Computed properties of Sn6Se5Te (P-3m1)

This crystal was built from Pb6Se5Te (P-3m1; itself made from PbSe by substitution) by replacing Pb by Sn.

How was it computed?
VASP relaxed the cell in r2SCAN, with PBE PAW potentials (Se, Sn_d, Te), a 450 eV cutoff, Gaussian smearing of 0.1 eV. A copy was also relaxed with PBEsol (VASP), the machine-learned potential PET-OMAD-S and MS2 (VASP).

Computing times, on virtual CPUs of a shared Intel Xeon server
Method | k-points | One run
r2SCAN (VASP) | 6×6×1 | not given
r2SCAN (GPAW) | 6×6×1 | 7 min on 8 CPUs
PBEsol (VASP) | 6×6×1 | not given
MS2 (VASP) | 6×6×1 | not given
rMS-RPBEl (VASP) | 6×6×1 | not given
HSE06 (VASP) | 8×8×1 | not given
HSE03 (VASP) | 4×4×1 | not given
PET-OMAD-S | n/a | under 1 s on 1 CPU
One run is the wall time to compute the 12-atom cell from scratch, at fixed geometry with those k-points, plus any analysis of its bands, orbitals and charges, which differs between methods. HSE06 (VASP) takes its exact exchange from every second k-point along each axis.

Where are the atoms?
The crystal is trigonal (P-3m1). Its primitive cell in POSCAR format:
Sn6Se5Te
1.0
4.2907 0 0
-2.1453 3.7158 0
0 0 21.0262
Se Te Sn
5 1 6
Direct
0 0 0
0.6667 0.3333 0.8366
0.3333 0.6667 0.6736
0.6667 0.3333 0.3264
0.3333 0.6667 0.1634
0 0 0.5
0.6667 0.3333 0.0816
0.3333 0.6667 0.9184
0 0 0.755
0.6667 0.3333 0.5922
0.3333 0.6667 0.4078
0 0 0.245

What does the calculation predict?
Method | Formation energy (eV/atom) | Volume per atom (Å³) | Bulk modulus (GPa)
r2SCAN | −0.383 | 27.94 | n/a
PBEsol | −0.425 | 26.97 | n/a
PET-OMAD-S | −0.417 | 27.02 | 51
MS2 | −0.385 | 27.09 | n/a

It has no band gap in r2SCAN.

What is known of its stability?
At 0 K, PET-OMAD-S finds no imaginary vibration in a supercell of 48 atoms.